Relaxed structures: VPtSe3Te

Sheets with different numbers of (100) layers were taken from layered VPtSe3Te, stacked as in the bulk. Indices refer to the conventional cell of the ordered crystal (Pm). Each sheet stands free in vacuum, and its atoms and in-plane lattice relaxed.

VPtSe3Te (Pm), spin-polarized, relaxed in rVV10:
{"group": "Pm", "cell": {"a": 5.963, "b": 3.741, "c": 6.187, "beta": 92.38}, "sites": [["Pt", "1b", 0.9953, 0.5, 0.9669], ["Se", "1a", 0.7153, 0, 0.8198], ["Se", "1b", 0.2676, 0.5, 0.6508], ["Se", "1b", 0.7837, 0.5, 0.3275], ["Te", "1a", 0.2449, 0, 0.1781], ["V", "1a", 0.9932, 0, 0.557]]}

A sheet of VPtSe3Te (Pm), 1 layer, spin-polarized, relaxed in r2SCAN+D3(BJ):
6
Lattice="6.0131 0 0 0 3.6497 0 0 0 16.2899" pbc="T T F"
Se 3.907 1.825 6.48
Te 0.982 0 6.672
V 3.343 0 8.109
Pt 5.813 1.825 8.142
Se 2.015 1.825 9.366
Se 4.987 0 9.795

A sheet of VPtSe3Te (Pm), 1 layer, spin-polarized, relaxed in rVV10:
6
Lattice="6.1186 0 0 0 3.6725 0 0 0 16.2899" pbc="T T F"
Se 3.956 1.836 6.449
Te 1.029 0 6.628
V 3.412 0 8.114
Pt 5.91 1.836 8.144
Se 2.062 1.836 9.389
Se 5.046 0 9.841

A sheet of VPtSe3Te (Pm), 2 layers, spin-polarized, relaxed in r2SCAN+D3(BJ):
12
Lattice="6.0223 0 0 0 3.6617 0 0 0 22.2493" pbc="T T F"
Se 3.907 1.831 6.435
Te 0.984 0 6.596
V 3.345 0 8.062
Pt 5.824 1.831 8.073
Se 2.016 1.831 9.315
Se 5.019 0 9.709
Se 4.128 1.831 12.514
Te 1.229 0 12.699
V 3.591 0 14.133
Pt 0.041 1.831 14.156
Se 2.256 1.831 15.38
Se 5.234 0 15.812

A sheet of VPtSe3Te (Pm), 2 layers, spin-polarized, relaxed in rVV10:
12
Lattice="6.1437 0 0 0 3.7037 0 0 0 22.2493" pbc="T T F"
Se 3.967 1.852 6.415
Te 1.028 0 6.557
V 3.42 0 8.068
Pt 5.939 1.852 8.074
Se 2.067 1.852 9.34
Se 5.102 0 9.748
Se 4.189 1.852 12.489
Te 1.277 0 12.655
V 3.67 0 14.138
Pt 0.042 1.852 14.152
Se 2.312 1.852 15.399
Se 5.318 0 15.849
